Relaxed structures: MgRuPdIn

Biaxial strain was applied to MgRuPdIn in the (111) plane. Positive strain is tensile. The atoms and the rest of the lattice relaxed, so that the only stress is the imposed one.

MgRuPdIn (F-43m), relaxed in r2SCAN (our DFT code):
{"group": "F-43m", "cell": {"a": 6.345}, "sites": [["In", "4b", 0, 0, 0.5], ["Mg", "4a", 0, 0, 0], ["Pd", "4c", 0.25, 0.25, 0.25], ["Ru", "4d", 0.25, 0.25, 0.75]]}

MgRuPdIn (F-43m), relaxed in PBEsol (our DFT code):
{"group": "F-43m", "cell": {"a": 6.317}, "sites": [["In", "4b", 0, 0, 0.5], ["Mg", "4a", 0, 0, 0], ["Pd", "4c", 0.25, 0.25, 0.25], ["Ru", "4d", 0.25, 0.25, 0.75]]}

MgRuPdIn (F-43m), relaxed in LDA (Quantum ESPRESSO):
{"group": "F-43m", "cell": {"a": 6.248}, "sites": [["In", "4b", 0, 0, 0.5], ["Mg", "4a", 0, 0, 0], ["Pd", "4d", 0.25, 0.25, 0.75], ["Ru", "4c", 0.25, 0.25, 0.25]]}

MgRuPdIn (F-43m), relaxed in r2SCAN+D3(BJ) (our DFT code):
{"group": "F-43m", "cell": {"a": 6.308}, "sites": [["In", "4b", 0, 0, 0.5], ["Mg", "4a", 0, 0, 0], ["Pd", "4d", 0.25, 0.25, 0.75], ["Ru", "4c", 0.25, 0.25, 0.25]]}

MgRuPdIn (F-43m), relaxed in r2SCAN-L (VASP):
{"group": "F-43m", "cell": {"a": 6.38}, "sites": [["In", "4b", 0, 0, 0.5], ["Mg", "4a", 0, 0, 0], ["Pd", "4d", 0.25, 0.25, 0.75], ["Ru", "4c", 0.25, 0.25, 0.25]]}

MgRuPdIn (F-43m), relaxed in HSE06 (our DFT code):
{"group": "F-43m", "cell": {"a": 6.336}, "sites": [["In", "4b", 0, 0, 0.5], ["Mg", "4a", 0, 0, 0], ["Pd", "4d", 0.25, 0.25, 0.75], ["Ru", "4c", 0.25, 0.25, 0.25]]}

MgRuPdIn (F-43m), relaxed in optB88-vdW (SIESTA):
{"group": "F-43m", "cell": {"a": 6.425}, "sites": [["In", "4b", 0, 0, 0.5], ["Mg", "4a", 0, 0, 0], ["Pd", "4d", 0.25, 0.25, 0.75], ["Ru", "4c", 0.25, 0.25, 0.25]]}

MgRuPdIn (F-43m), -0.8% biaxial strain in the (111) plane, relaxed in r2SCAN (our DFT code):
{"group": "R3m", "cell": {"a": 4.451, "c": 11.047}, "sites": [["In", "3a", 0, 0, 0.5], ["Mg", "3a", 0, 0, 0.9999], ["Pd", "3a", 0, 0, 0.2504], ["Ru", "3a", 0, 0, 0.7497]]}

MgRuPdIn (F-43m), -0.8% biaxial strain in the (111) plane, relaxed in PBEsol (our DFT code):
{"group": "R3m", "cell": {"a": 4.431, "c": 10.997}, "sites": [["In", "3a", 0, 0, 0.5], ["Mg", "3a", 0, 0, 0.0001], ["Pd", "3a", 0, 0, 0.7496], ["Ru", "3a", 0, 0, 0.2503]]}

MgRuPdIn (F-43m), -0.8% biaxial strain in the (111) plane, relaxed in LDA (Quantum ESPRESSO):
{"group": "R3m", "cell": {"a": 4.383, "c": 10.881}, "sites": [["In", "3a", 0, 0, 0.5], ["Mg", "3a", 0, 0, 0.9999], ["Pd", "3a", 0, 0, 0.2504], ["Ru", "3a", 0, 0, 0.7497]]}

MgRuPdIn (F-43m), -0.8% biaxial strain in the (111) plane, relaxed in r2SCAN+D3(BJ) (our DFT code):
{"group": "R3m", "cell": {"a": 4.425, "c": 10.982}, "sites": [["In", "3a", 0, 0, 0.5], ["Mg", "3a", 0, 0, 0.9999], ["Pd", "3a", 0, 0, 0.2504], ["Ru", "3a", 0, 0, 0.7497]]}

MgRuPdIn (F-43m), -0.8% biaxial strain in the (111) plane, relaxed in r2SCAN-L (VASP):
{"group": "R3m", "cell": {"a": 4.475, "c": 11.108}, "sites": [["In", "3a", 0, 0, 0.5], ["Mg", "3a", 0, 0, 0.0001], ["Pd", "3a", 0, 0, 0.7496], ["Ru", "3a", 0, 0, 0.2503]]}

MgRuPdIn (F-43m), -0.8% biaxial strain in the (111) plane, relaxed in HSE06 (our DFT code):
{"group": "R3m", "cell": {"a": 4.444, "c": 11.027}, "sites": [["In", "3a", 0, 0, 0.5], ["Mg", "3a", 0, 0, 0.0001], ["Pd", "3a", 0, 0, 0.7496], ["Ru", "3a", 0, 0, 0.2503]]}

MgRuPdIn (F-43m), -0.8% biaxial strain in the (111) plane, relaxed in optB88-vdW (SIESTA):
{"group": "R3m", "cell": {"a": 4.507, "c": 11.189}, "sites": [["In", "3a", 0, 0, 0.5], ["Mg", "3a", 0, 0, 0.9999], ["Pd", "3a", 0, 0, 0.2504], ["Ru", "3a", 0, 0, 0.7497]]}

MgRuPdIn (F-43m), -1.6% biaxial strain in the (111) plane, relaxed in r2SCAN (our DFT code):
{"group": "R3m", "cell": {"a": 4.415, "c": 11.11}, "sites": [["In", "3a", 0, 0, 0.4999], ["Mg", "3a", 0, 0, 0.0002], ["Pd", "3a", 0, 0, 0.7492], ["Ru", "3a", 0, 0, 0.2506]]}

MgRuPdIn (F-43m), -1.6% biaxial strain in the (111) plane, relaxed in PBEsol (our DFT code):
{"group": "R3m", "cell": {"a": 4.395, "c": 11.059}, "sites": [["In", "3a", 0, 0, 0.4999], ["Mg", "3a", 0, 0, 0.0002], ["Pd", "3a", 0, 0, 0.7492], ["Ru", "3a", 0, 0, 0.2506]]}

MgRuPdIn (F-43m), -1.6% biaxial strain in the (111) plane, relaxed in LDA (Quantum ESPRESSO):
{"group": "R3m", "cell": {"a": 4.348, "c": 10.946}, "sites": [["In", "3a", 0, 0, 0.4999], ["Mg", "3a", 0, 0, 0.0003], ["Pd", "3a", 0, 0, 0.7491], ["Ru", "3a", 0, 0, 0.2507]]}

MgRuPdIn (F-43m), -1.6% biaxial strain in the (111) plane, relaxed in r2SCAN+D3(BJ) (our DFT code):
{"group": "R3m", "cell": {"a": 4.389, "c": 11.043}, "sites": [["In", "3a", 0, 0, 0.5001], ["Mg", "3a", 0, 0, 0.9998], ["Pd", "3a", 0, 0, 0.2508], ["Ru", "3a", 0, 0, 0.7493]]}

MgRuPdIn (F-43m), -1.6% biaxial strain in the (111) plane, relaxed in r2SCAN-L (VASP):
{"group": "R3m", "cell": {"a": 4.439, "c": 11.173}, "sites": [["In", "3a", 0, 0, 0.5001], ["Mg", "3a", 0, 0, 0.9998], ["Pd", "3a", 0, 0, 0.2509], ["Ru", "3a", 0, 0, 0.7493]]}

MgRuPdIn (F-43m), -1.6% biaxial strain in the (111) plane, relaxed in HSE06 (our DFT code):
{"group": "R3m", "cell": {"a": 4.408, "c": 11.085}, "sites": [["In", "3a", 0, 0, 0.5], ["Mg", "3a", 0, 0, 0.9998], ["Pd", "3a", 0, 0, 0.2508], ["Ru", "3a", 0, 0, 0.7494]]}

MgRuPdIn (F-43m), -1.6% biaxial strain in the (111) plane, relaxed in optB88-vdW (SIESTA):
{"group": "R3m", "cell": {"a": 4.471, "c": 11.257}, "sites": [["In", "3a", 0, 0, 0.5], ["Mg", "3a", 0, 0, 0.0002], ["Pd", "3a", 0, 0, 0.749], ["Ru", "3a", 0, 0, 0.2507]]}

MgRuPdIn (F-43m), -2.4% biaxial strain in the (111) plane, relaxed in r2SCAN (our DFT code):
{"group": "R3m", "cell": {"a": 4.379, "c": 11.179}, "sites": [["In", "3a", 0, 0, 0.4999], ["Mg", "3a", 0, 0, 0.0004], ["Pd", "3a", 0, 0, 0.7488], ["Ru", "3a", 0, 0, 0.251]]}

MgRuPdIn (F-43m), -2.4% biaxial strain in the (111) plane, relaxed in PBEsol (our DFT code):
{"group": "R3m", "cell": {"a": 4.36, "c": 11.128}, "sites": [["In", "3a", 0, 0, 0.5001], ["Mg", "3a", 0, 0, 0.9996], ["Pd", "3a", 0, 0, 0.2513], ["Ru", "3a", 0, 0, 0.749]]}

MgRuPdIn (F-43m), -2.4% biaxial strain in the (111) plane, relaxed in LDA (Quantum ESPRESSO):
{"group": "R3m", "cell": {"a": 4.312, "c": 11.017}, "sites": [["In", "3a", 0, 0, 0.4999], ["Mg", "3a", 0, 0, 0.0004], ["Pd", "3a", 0, 0, 0.7487], ["Ru", "3a", 0, 0, 0.2511]]}

MgRuPdIn (F-43m), -2.4% biaxial strain in the (111) plane, relaxed in r2SCAN+D3(BJ) (our DFT code):
{"group": "R3m", "cell": {"a": 4.354, "c": 11.11}, "sites": [["In", "3a", 0, 0, 0.5001], ["Mg", "3a", 0, 0, 0.9997], ["Pd", "3a", 0, 0, 0.2513], ["Ru", "3a", 0, 0, 0.749]]}

MgRuPdIn (F-43m), -2.4% biaxial strain in the (111) plane, relaxed in r2SCAN-L (VASP):
{"group": "R3m", "cell": {"a": 4.403, "c": 11.246}, "sites": [["In", "3a", 0, 0, 0.5001], ["Mg", "3a", 0, 0, 0.9997], ["Pd", "3a", 0, 0, 0.2514], ["Ru", "3a", 0, 0, 0.7489]]}

MgRuPdIn (F-43m), -2.4% biaxial strain in the (111) plane, relaxed in HSE06 (our DFT code):
{"group": "R3m", "cell": {"a": 4.373, "c": 11.151}, "sites": [["In", "3a", 0, 0, 0.5], ["Mg", "3a", 0, 0, 0.9997], ["Pd", "3a", 0, 0, 0.2512], ["Ru", "3a", 0, 0, 0.7491]]}

MgRuPdIn (F-43m), -2.4% biaxial strain in the (111) plane, relaxed in optB88-vdW (SIESTA):
{"group": "R3m", "cell": {"a": 4.435, "c": 11.331}, "sites": [["In", "3a", 0, 0, 0.5], ["Mg", "3a", 0, 0, 0.9997], ["Pd", "3a", 0, 0, 0.2516], ["Ru", "3a", 0, 0, 0.7488]]}

MgRuPdIn (F-43m), -2.4% biaxial strain in the (111) plane, other dimensions held, relaxed in r2SCAN (our DFT code):
{"group": "R3m", "cell": {"a": 4.379, "c": 10.991}, "sites": [["In", "3a", 0, 0, 0.4999], ["Mg", "3a", 0, 0, 0.0002], ["Pd", "3a", 0, 0, 0.7492], ["Ru", "3a", 0, 0, 0.2506]]}

MgRuPdIn (F-43m), -2.4% biaxial strain in the (111) plane, other dimensions held, relaxed in PBEsol (our DFT code):
{"group": "R3m", "cell": {"a": 4.36, "c": 10.941}, "sites": [["In", "3a", 0, 0, 0.5001], ["Mg", "3a", 0, 0, 0.9998], ["Pd", "3a", 0, 0, 0.2508], ["Ru", "3a", 0, 0, 0.7494]]}

MgRuPdIn (F-43m), -2.4% biaxial strain in the (111) plane, other dimensions held, relaxed in LDA (Quantum ESPRESSO):
{"group": "R3m", "cell": {"a": 4.312, "c": 10.823}, "sites": [["In", "3a", 0, 0, 0.4999], ["Mg", "3a", 0, 0, 0.0002], ["Pd", "3a", 0, 0, 0.7492], ["Ru", "3a", 0, 0, 0.2507]]}

MgRuPdIn (F-43m), -2.4% biaxial strain in the (111) plane, other dimensions held, relaxed in r2SCAN+D3(BJ) (our DFT code):
{"group": "R3m", "cell": {"a": 4.354, "c": 10.927}, "sites": [["In", "3a", 0, 0, 0.5001], ["Mg", "3a", 0, 0, 0.9998], ["Pd", "3a", 0, 0, 0.2508], ["Ru", "3a", 0, 0, 0.7494]]}

MgRuPdIn (F-43m), -2.4% biaxial strain in the (111) plane, other dimensions held, relaxed in r2SCAN-L (VASP):
{"group": "R3m", "cell": {"a": 4.403, "c": 11.05}, "sites": [["In", "3a", 0, 0, 0.5001], ["Mg", "3a", 0, 0, 0.9998], ["Pd", "3a", 0, 0, 0.2508], ["Ru", "3a", 0, 0, 0.7493]]}

MgRuPdIn (F-43m), -2.4% biaxial strain in the (111) plane, other dimensions held, relaxed in HSE06 (our DFT code):
{"group": "R3m", "cell": {"a": 4.373, "c": 10.974}, "sites": [["In", "3a", 0, 0, 0.5], ["Mg", "3a", 0, 0, 0.9998], ["Pd", "3a", 0, 0, 0.2507], ["Ru", "3a", 0, 0, 0.7494]]}

MgRuPdIn (F-43m), -2.4% biaxial strain in the (111) plane, other dimensions held, relaxed in optB88-vdW (SIESTA):
{"group": "R3m", "cell": {"a": 4.435, "c": 11.129}, "sites": [["In", "3a", 0, 0, 0.5], ["Mg", "3a", 0, 0, 0.9998], ["Pd", "3a", 0, 0, 0.2509], ["Ru", "3a", 0, 0, 0.7493]]}
